Computed properties of V8Ru (I4/mmm)

The starting structure is a calculated one from the Open Quantum Materials Database.

Method
The geometry is from r2SCAN (our DFT code, 500 eV cutoff) under symmetry constraints. Single-point runs followed with the hybrid HSE06 (our DFT code). Values from PBEsol (our DFT code) and the machine-learned potential MACE-MPA-0 follow a separate relaxation.

Computing times, on virtual CPUs of a shared AMD EPYC server
Method | k-points | One run
r2SCAN (our DFT code) | 11×11×11 | 1.9 min on 1 CPU
r2SCAN (VASP) | 11×11×11 | not given
PBEsol (our DFT code) | 11×11×11 | 69 s on 1 CPU
MS-PBEl (VASP) | 11×11×11 | not given
r2SCAN+SOC (our DFT code) | 11×11×11 | 51 s on 8 CPUs
HSE06 (our DFT code) | 10×10×10 | 50 s on 16 CPUs
MACE-MPA-0 | n/a | under 1 s on 1 CPU
One run is the wall time to compute the 9-atom cell from scratch, at fixed geometry with those k-points, plus any analysis of its bands, orbitals and charges, which differs between methods.

HSE06 tends to make a metal's bands too wide and its moments too large, so a GGA is often nearer to measurement. The density of states is a broadened average over interpolated bands, and can be 20% or more from the value at the Fermi level itself.

Properties
Property | Method and value
Formation energy (eV/atom) | r2SCAN gives −0.175, PBEsol gives −0.156, MACE-MPA-0 gives −0.160
Volume per atom (Å³) | r2SCAN gives 13.19, PBEsol gives 12.90, MACE-MPA-0 gives 13.40
Bulk modulus (GPa) | PBEsol gives 217, MACE-MPA-0 gives 214
Density of states at E_F (states/eV per atom) | r2SCAN gives 1.20, HSE06 gives 0.93, PBEsol gives 1.22
Shear modulus (GPa) | PBEsol gives 54, MACE-MPA-0 gives 64
Debye temperature from elasticity (K) | PBEsol gives 392, MACE-MPA-0 gives 428
Highest phonon at Γ (cm⁻¹) | PBEsol gives 312, MACE-MPA-0 gives 297

It has no band gap in r2SCAN, and the states at the Fermi level are mainly V d. It has none in HSE06 either.

Stability
At 0 K, PBEsol finds no imaginary vibration at the zone centre.

Structure
The crystal is tetragonal (I4/mmm). Its primitive cell in extended XYZ format, in Å:
9
Lattice="0 0 -2.9624 -4.4755 -4.4755 1.4812 -4.4755 4.4755 -1.4812" pbc="T T T"
V -1.495 -1.495 -1.481
V -2.98 -2.98 0
V -2.98 2.98 -2.962
V -1.495 1.495 -1.481
V -5.954 0 0
V -2.997 0 0
V -4.475 -1.478 -1.481
V -4.475 1.478 -1.481
Ru 0 0 0